Relaxed structures: K4HfCS6

Films of K4HfCS6 with (010) faces were cut to different thicknesses. Each has the bulk's composition, and bare surfaces. Indices refer to the conventional cell of the ordered crystal (Imm2). The in-plane lattice was held at the bulk's, and all atoms relaxed.

K4HfCS6 (Imm2), relaxed in r2SCAN:
{"group": "Imm2", "cell": {"a": 8.179, "b": 11.368, "c": 7.457}, "sites": [["C", "2b", 0, 0.5, 0.4742], ["Hf", "2a", 0, 0, 0.0041], ["K", "8e", 0.2431, 0.1691, 0.517], ["S", "2a", 0, 0, 0.3263], ["S", "2b", 0, 0.5, 0.2448], ["S", "4c", 0.1761, 0.5, 0.605], ["S", "4d", 0, 0.1761, 0.8363]]}

K4HfCS6 (Imm2), relaxed in PBEsol:
{"group": "Imm2", "cell": {"a": 8.053, "b": 11.327, "c": 7.396}, "sites": [["C", "2b", 0, 0.5, 0.5241], ["Hf", "2a", 0, 0, 0.9977], ["K", "8e", 0.2445, 0.1682, 0.4836], ["S", "2a", 0, 0, 0.6732], ["S", "2b", 0, 0.5, 0.7553], ["S", "4c", 0.1786, 0.5, 0.3913], ["S", "4d", 0, 0.1766, 0.1663]]}

The (010) surface of K4HfCS6 (Imm2), 5.7 Å film, relaxed in r2SCAN:
12
Lattice="8.1791 0 0 0 7.4621 0 0 0 17.0002" pbc="T T F"
S 4.09 4.981 6.485
K 2.133 7.289 6.697
K 6.046 7.289 6.697
S 4.09 1.31 8.5
S 1.442 2.968 8.5
S 6.738 2.968 8.5
Hf 4.09 3.761 8.5
C 0 3.921 8.5
S 0 5.654 8.5
K 2.133 7.289 10.303
K 6.046 7.289 10.303
S 4.09 4.981 10.515

The (010) surface of K4HfCS6 (Imm2), 5.7 Å film, relaxed in PBEsol:
12
Lattice="8.0525 0 0 0 7.3958 0 0 0 17.0002" pbc="T T F"
S 4.026 4.953 6.486
K 2.097 7.225 6.714
K 5.955 7.225 6.714
S 4.026 1.295 8.5
S 1.441 2.918 8.5
S 6.612 2.918 8.5
Hf 4.026 3.742 8.5
C 0 3.879 8.5
S 0 5.61 8.5
K 2.097 7.225 10.287
K 5.955 7.225 10.287
S 4.026 4.953 10.514

The (010) surface of K4HfCS6 (Imm2), 11.3 Å film, relaxed in r2SCAN:
24
Lattice="8.1791 0 0 0 7.4621 0 0 0 22.6648" pbc="T T F"
S 4.09 4.728 6.298
K 2.151 6.922 7.201
K 6.028 6.922 7.201
Hf 4.09 3.71 8.391
S 4.09 1.311 8.647
S 1.44 2.963 8.596
S 6.739 2.963 8.596
C 0 3.91 8.782
S 0 5.578 9.226
S 4.09 5.292 10.156
K 2.217 0.236 10.888
K 5.962 0.236 10.888
K 1.872 3.967 11.777
K 6.307 3.967 11.777
S 0 1.561 12.509
S 4.09 1.847 13.439
C 4.09 0.179 13.883
S 0 5.042 14.018
S 2.649 6.694 14.069
S 5.53 6.694 14.069
Hf 0 7.441 14.274
K 1.939 3.191 15.464
K 6.24 3.191 15.464
S 0 0.997 16.366

The (010) surface of K4HfCS6 (Imm2), 11.3 Å film, relaxed in PBEsol:
24
Lattice="8.0525 0 0 0 7.3958 0 0 0 22.6648" pbc="T T F"
S 4.026 4.676 6.309
K 2.128 6.841 7.246
K 5.925 6.841 7.246
Hf 4.026 3.684 8.408
S 1.439 2.909 8.633
S 6.613 2.909 8.633
S 4.026 1.291 8.681
C 0 3.867 8.809
S 0 5.537 9.236
S 4.026 5.301 10.131
K 2.164 0.26 10.904
K 5.889 0.26 10.904
K 1.863 3.958 11.761
K 6.19 3.958 11.761
S 0 1.603 12.534
S 4.026 1.84 13.429
C 4.026 0.169 13.856
S 0 4.988 13.984
S 2.587 6.607 14.031
S 5.466 6.607 14.031
Hf 0 7.381 14.257
K 1.898 3.143 15.418
K 6.154 3.143 15.418
S 0 0.978 16.356

The (010) surface of K4HfCS6 (Imm2), 17.0 Å film, relaxed in r2SCAN:
36
Lattice="8.1791 0 0 0 7.4621 0 0 0 28.3293" pbc="T T F"
S 4.09 4.706 6.386
K 2.117 6.94 7.014
K 6.062 6.94 7.014
Hf 4.09 3.605 8.447
S 4.09 1.188 8.575
S 1.44 2.849 8.602
S 6.739 2.849 8.602
C 0 3.803 8.724
S 0 5.505 9.01
S 4.09 5.036 10.343
K 2.166 7.447 10.674
K 6.013 7.447 10.674
S 0 1.458 12.178
K 1.956 3.834 12.165
K 6.224 3.834 12.165
Hf 0 0.2 14.165
C 4.09 0.428 14.165
S 4.09 2.132 14.165
S 0 5.258 14.165
S 2.648 6.905 14.165
S 5.531 6.905 14.165
S 0 1.458 16.151
K 1.956 3.834 16.165
K 6.224 3.834 16.165
K 2.166 7.447 17.656
K 6.013 7.447 17.656
S 4.09 5.036 17.987
S 0 5.505 19.319
C 0 3.803 19.606
S 1.44 2.849 19.728
S 6.739 2.849 19.728
S 4.09 1.188 19.755
Hf 4.09 3.605 19.883
K 2.117 6.94 21.315
K 6.062 6.94 21.315
S 4.09 4.706 21.943

The (010) surface of K4HfCS6 (Imm2), 17.0 Å film, relaxed in PBEsol:
36
Lattice="8.0525 0 0 0 7.3958 0 0 0 28.3293" pbc="T T F"
S 4.026 4.663 6.408
K 2.091 6.873 7.037
K 5.961 6.873 7.037
Hf 4.026 3.581 8.474
S 4.026 1.168 8.598
S 1.438 2.794 8.638
S 6.614 2.794 8.638
C 0 3.758 8.74
S 0 5.465 8.985
S 4.026 5.019 10.357
K 2.111 7.389 10.67
K 5.941 7.389 10.67
S 0 1.475 12.184
K 1.946 3.807 12.191
K 6.106 3.807 12.191
Hf 0 0.217 14.165
C 4.026 0.416 14.165
S 4.026 2.119 14.165
S 0 5.211 14.165
S 2.586 6.82 14.165
S 5.466 6.82 14.165
S 0 1.475 16.145
K 1.946 3.807 16.138
K 6.106 3.807 16.138
K 2.111 7.389 17.659
K 5.941 7.389 17.659
S 4.026 5.019 17.972
S 0 5.465 19.344
C 0 3.758 19.589
S 4.026 1.168 19.732
S 1.438 2.794 19.691
S 6.614 2.794 19.691
Hf 4.026 3.581 19.855
K 2.091 6.873 21.292
K 5.961 6.873 21.292
S 4.026 4.663 21.921
